Computed properties of Ba2TcSe4 (I4/mmm)

This crystal was modelled from Sr2TcO4 (I4/mmm) by replacing Sr by Ba, then replacing O by Se.

Method
r2SCAN: meta-GGA DFT (VASP), gave the structure
PBEsol: plane-wave DFT (VASP), relaxed for itself
SevenNet-l3i5: machine-learned potential, relaxed for itself
TM: meta-GGA DFT (VASP), at the r2SCAN geometry

Computing times, on virtual CPUs of a shared Intel Xeon server
Method | k-points | One run
r2SCAN (VASP) | 8×8×8 | 5 min on 4 CPUs
PBEsol (VASP) | 8×8×8 | 2.6 min on 2 CPUs
TM (VASP) | 8×8×8 | 52 min on 2 CPUs
LAK (VASP) | 8×8×8 | 7.5 min on 2 CPUs
SevenNet-l3i5 | n/a | under 1 s on 1 CPU
One run is the wall time to compute the 7-atom cell from scratch, at fixed geometry with those k-points, plus any analysis of its bands, orbitals and charges, which differs between methods.

A machine-learned potential finds that this structure, once disturbed, distorts and gains at least 12 meV per atom. TM is Tao and Mo's meta-GGA, which comes from an expansion of the density matrix. The density of states is a broadened average over interpolated bands, and can be 20% or more from the value at the Fermi level itself.

Structure
The crystal is tetragonal, I4/mmm (No. 139), with a = 4.846 Å, c = 16.774 Å. Its sites are Se 4c (0, 1/2, 0), 4e (0, 0, 0.1619); Ba 4e (0, 0, 0.3536); Tc 2a (0, 0, 0).

Properties
Formation energy (eV/atom): r2SCAN gives −1.356, PBEsol gives −1.162, SevenNet-l3i5 gives −1.161
Volume per atom (Å³): r2SCAN gives 28.13, PBEsol gives 27.00, SevenNet-l3i5 gives 29.49
Bulk modulus (GPa): SevenNet-l3i5 gives 38
Density of states at E_F (states/eV per atom): r2SCAN gives 0.58, PBEsol gives 0.64, TM gives 0.64

It has no band gap in r2SCAN, and the states at the Fermi level are mainly Tc d and Se p. The hybrid HSE06 in the program VASP has no result, as it failed a test of convergence.

Stability
At 0 K, SevenNet-l3i5 finds it unstable, with imaginary vibration at the zone centre (down to 70i cm⁻¹).